Relaxed structures: TiTaAl4

One point defect at a time was put into TiTaAl4: Al vacancy (site 2 of 4); Al vacancy (site 3 of 4); Al vacancy (site 4 of 4). The perfect cell has 36 atoms. Its lattice was held, and the atoms relaxed.

A neutral Al vacancy (site 2 of 4) in TiTaAl4 (Amm2), 36-atom cell, relaxed in PBE (VASP):
{"group": "Imm2", "cell": {"a": 8.004, "b": 11.79, "c": 12.246}, "sites": [["Al", "2a", 0, 0, 0.251], ["Al", "2a", 0, 0, 0.5773], ["Al", "2a", 0, 0, 0.9205], ["Al", "2b", 0, 0.5, 0.0743], ["Al", "2b", 0, 0.5, 0.4222], ["Al", "4c", 0.2461, 0.5, 0.2513], ["Al", "4d", 0, 0.1647, 0.7522], ["Al", "4d", 0, 0.1671, 0.4225], ["Al", "4d", 0, 0.1677, 0.0742], ["Al", "4d", 0, 0.3285, 0.2514], ["Al", "4d", 0, 0.3374, 0.5775], ["Al", "4d", 0, 0.3375, 0.9204], ["Al", "8e", 0.2392, 0.339, 0.7509], ["Ta", "4c", 0.2488, 0, 0.0897], ["Ta", "8e", 0.2479, 0.1678, 0.5955], ["Ti", "4c", 0.2483, 0, 0.4102], ["Ti", "8e", 0.2492, 0.168, 0.9046]]}

A neutral Al vacancy (site 3 of 4) in TiTaAl4 (Amm2), 36-atom cell, relaxed in PBE (VASP):
{"group": "Imm2", "cell": {"a": 8.004, "b": 11.79, "c": 12.246}, "sites": [["Al", "2a", 0, 0, 0.2523], ["Al", "2a", 0, 0, 0.5766], ["Al", "2a", 0, 0, 0.9207], ["Al", "2b", 0, 0.5, 0.4216], ["Al", "2b", 0, 0.5, 0.7545], ["Al", "4c", 0.2473, 0.5, 0.246], ["Al", "4d", 0, 0.1676, 0.7531], ["Al", "4d", 0, 0.1684, 0.0758], ["Al", "4d", 0, 0.1686, 0.4202], ["Al", "4d", 0, 0.3347, 0.5757], ["Al", "4d", 0, 0.3368, 0.2467], ["Al", "4d", 0, 0.3397, 0.9287], ["Al", "8e", 0.2492, 0.3332, 0.7518], ["Ta", "4c", 0.2489, 0, 0.095], ["Ta", "8e", 0.2452, 0.1687, 0.5928], ["Ti", "4c", 0.2464, 0, 0.4084], ["Ti", "8e", 0.2499, 0.1656, 0.9054]]}

A neutral Al vacancy (site 4 of 4) in TiTaAl4 (Amm2), 36-atom cell, relaxed in PBE (VASP):
{"group": "Imm2", "cell": {"a": 8.004, "b": 11.79, "c": 12.246}, "sites": [["Al", "2a", 0, 0, 0.2516], ["Al", "2a", 0, 0, 0.5766], ["Al", "2a", 0, 0, 0.9207], ["Al", "2b", 0, 0.5, 0.0753], ["Al", "2b", 0, 0.5, 0.7479], ["Al", "4c", 0.2468, 0.5, 0.2557], ["Al", "4d", 0, 0.1674, 0.7514], ["Al", "4d", 0, 0.1682, 0.4212], ["Al", "4d", 0, 0.1696, 0.0766], ["Al", "4d", 0, 0.335, 0.9214], ["Al", "4d", 0, 0.3368, 0.2554], ["Al", "4d", 0, 0.3405, 0.5679], ["Al", "8e", 0.2492, 0.3334, 0.7506], ["Ta", "4c", 0.2438, 0, 0.0925], ["Ta", "8e", 0.2485, 0.1659, 0.5947], ["Ti", "4c", 0.2493, 0, 0.4054], ["Ti", "8e", 0.2457, 0.1687, 0.9076]]}
